Relaxed structures: CaRh2Si2

In CaRh2Si2, one Si atom in 10 was replaced by Al, Ga or Ge. All runs used one cell of 25 atoms, in which the atoms and the lattice relaxed.

CaRh2Si2 (I4/mmm), relaxed in r2SCAN:
{"group": "I4/mmm", "cell": {"a": 4.073, "c": 10.005}, "sites": [["Ca", "2a", 0, 0, 0], ["Rh", "4d", 0, 0.5, 0.25], ["Si", "4e", 0, 0, 0.3727]]}

CaRh2Si2 (I4/mmm), relaxed in r2SCAN+SOC:
{"group": "I4/mmm", "cell": {"a": 4.074, "c": 10.002}, "sites": [["Ca", "2a", 0, 0, 0], ["Rh", "4d", 0, 0.5, 0.25], ["Si", "4e", 0, 0, 0.3727]]}

CaRh2Si2 (I4/mmm), relaxed in HSE06:
{"group": "I4/mmm", "cell": {"a": 4.063, "c": 9.984}, "sites": [["Ca", "2a", 0, 0, 0], ["Rh", "4d", 0, 0.5, 0.25], ["Si", "4e", 0, 0, 0.3716]]}

Al substituting for Si in CaRh2Si2 (I4/mmm), 1 in 10, relaxed in r2SCAN:
{"group": "I4", "cell": {"a": 9.15, "c": 10.02}, "sites": [["Al", "2a", 0, 0, 0.1714], ["Ca", "2a", 0, 0, 0.8014], ["Ca", "8c", 0.0999, 0.3015, 0.3005], ["Rh", "4b", 0, 0.5, 0.0499], ["Rh", "8c", 0.0993, 0.7993, 0.5519], ["Rh", "8c", 0.1023, 0.7962, 0.0457], ["Si", "2a", 0, 0, 0.4331], ["Si", "8c", 0.1002, 0.3006, 0.9281], ["Si", "8c", 0.1008, 0.3005, 0.6724]]}

Al substituting for Si in CaRh2Si2 (I4/mmm), 1 in 10, relaxed in PBEsol:
{"group": "I4", "cell": {"a": 9.097, "c": 9.966}, "sites": [["Al", "2a", 0, 0, 0.1732], ["Ca", "2a", 0, 0, 0.8013], ["Ca", "8c", 0.0999, 0.3014, 0.3006], ["Rh", "4b", 0, 0.5, 0.0499], ["Rh", "8c", 0.0993, 0.7991, 0.552], ["Rh", "8c", 0.1022, 0.7964, 0.0454], ["Si", "2a", 0, 0, 0.4327], ["Si", "8c", 0.1003, 0.3008, 0.9267], ["Si", "8c", 0.101, 0.3007, 0.6735]]}

Al substituting for Si in CaRh2Si2 (I4/mmm), 1 in 10, relaxed in HSE06:
{"group": "I4", "cell": {"a": 9.131, "c": 9.998}, "sites": [["Al", "2a", 0, 0, 0.1702], ["Ca", "2a", 0, 0, 0.8014], ["Ca", "8c", 0.0997, 0.3015, 0.3005], ["Rh", "4b", 0, 0.5, 0.0499], ["Rh", "8c", 0.0993, 0.7993, 0.5519], ["Rh", "8c", 0.1025, 0.7961, 0.0456], ["Si", "2a", 0, 0, 0.4347], ["Si", "8c", 0.1001, 0.3006, 0.9294], ["Si", "8c", 0.1007, 0.3004, 0.6712]]}

Ga substituting for Si in CaRh2Si2 (I4/mmm), 1 in 10, relaxed in r2SCAN:
{"group": "I4", "cell": {"a": 9.144, "c": 10.024}, "sites": [["Ca", "2a", 0, 0, 0.8], ["Ca", "8c", 0.0998, 0.3005, 0.3002], ["Ga", "2a", 0, 0, 0.1796], ["Rh", "4b", 0, 0.5, 0.0494], ["Rh", "8c", 0.0996, 0.7989, 0.5517], ["Rh", "8c", 0.102, 0.7968, 0.0454], ["Si", "2a", 0, 0, 0.4356], ["Si", "8c", 0.0999, 0.3003, 0.9275], ["Si", "8c", 0.1011, 0.301, 0.6717]]}

Ga substituting for Si in CaRh2Si2 (I4/mmm), 1 in 10, relaxed in PBEsol:
{"group": "I4", "cell": {"a": 9.09, "c": 9.968}, "sites": [["Ca", "2a", 0, 0, 0.7999], ["Ca", "8c", 0.0998, 0.3004, 0.3002], ["Ga", "2a", 0, 0, 0.1812], ["Rh", "4b", 0, 0.5, 0.0493], ["Rh", "8c", 0.0996, 0.7988, 0.5518], ["Rh", "8c", 0.1018, 0.7972, 0.0453], ["Si", "2a", 0, 0, 0.4349], ["Si", "8c", 0.1, 0.3004, 0.9262], ["Si", "8c", 0.1012, 0.3012, 0.6729]]}

Ga substituting for Si in CaRh2Si2 (I4/mmm), 1 in 10, relaxed in HSE06:
{"group": "I4", "cell": {"a": 9.127, "c": 10.005}, "sites": [["Ca", "2a", 0, 0, 0.8003], ["Ca", "8c", 0.0998, 0.3009, 0.3002], ["Ga", "2a", 0, 0, 0.1784], ["Rh", "4b", 0, 0.5, 0.0493], ["Rh", "8c", 0.0995, 0.7989, 0.5518], ["Rh", "8c", 0.1023, 0.7965, 0.0451], ["Si", "2a", 0, 0, 0.4375], ["Si", "8c", 0.0999, 0.3003, 0.9288], ["Si", "8c", 0.1011, 0.301, 0.6704]]}

Ge substituting for Si in CaRh2Si2 (I4/mmm), 1 in 10, relaxed in r2SCAN:
{"group": "I4", "cell": {"a": 9.123, "c": 10.045}, "sites": [["Ca", "2a", 0, 0, 0.7989], ["Ca", "8c", 0.1002, 0.3008, 0.3003], ["Ge", "2a", 0, 0, 0.1807], ["Rh", "4b", 0, 0.5, 0.0493], ["Rh", "8c", 0.1002, 0.7992, 0.5509], ["Rh", "8c", 0.1008, 0.7985, 0.0471], ["Si", "2a", 0, 0, 0.4345], ["Si", "8c", 0.1, 0.3001, 0.9266], ["Si", "8c", 0.1005, 0.3009, 0.6719]]}

Ge substituting for Si in CaRh2Si2 (I4/mmm), 1 in 10, relaxed in PBEsol:
{"group": "I4", "cell": {"a": 9.07, "c": 9.99}, "sites": [["Ca", "2a", 0, 0, 0.7988], ["Ca", "8c", 0.1002, 0.3008, 0.3003], ["Ge", "2a", 0, 0, 0.1816], ["Rh", "4b", 0, 0.5, 0.0493], ["Rh", "8c", 0.1002, 0.7991, 0.551], ["Rh", "8c", 0.1007, 0.7986, 0.0471], ["Si", "2a", 0, 0, 0.4337], ["Si", "8c", 0.1, 0.3002, 0.9254], ["Si", "8c", 0.1006, 0.301, 0.6731]]}

Ge substituting for Si in CaRh2Si2 (I4/mmm), 1 in 10, relaxed in r2SCAN+SOC:
{"group": "I4", "cell": {"a": 9.124, "c": 10.042}, "sites": [["Ca", "2a", 0, 0, 0.7988], ["Ca", "8c", 0.1002, 0.3008, 0.3003], ["Ge", "2a", 0, 0, 0.1807], ["Rh", "4b", 0, 0.5, 0.0493], ["Rh", "8c", 0.1002, 0.7992, 0.5509], ["Rh", "8c", 0.1008, 0.7985, 0.0471], ["Si", "2a", 0, 0, 0.4346], ["Si", "8c", 0.1, 0.3001, 0.9266], ["Si", "8c", 0.1005, 0.3009, 0.6719]]}

Ge substituting for Si in CaRh2Si2 (I4/mmm), 1 in 10, relaxed in HSE06:
{"group": "I4", "cell": {"a": 9.101, "c": 10.024}, "sites": [["Ca", "2a", 0, 0, 0.799], ["Ca", "8c", 0.1003, 0.3011, 0.3003], ["Ge", "2a", 0, 0, 0.1801], ["Rh", "4b", 0, 0.5, 0.0493], ["Rh", "8c", 0.1001, 0.7992, 0.5509], ["Rh", "8c", 0.1008, 0.7985, 0.0471], ["Si", "2a", 0, 0, 0.4355], ["Si", "8c", 0.1, 0.3001, 0.9277], ["Si", "8c", 0.1007, 0.301, 0.6706]]}
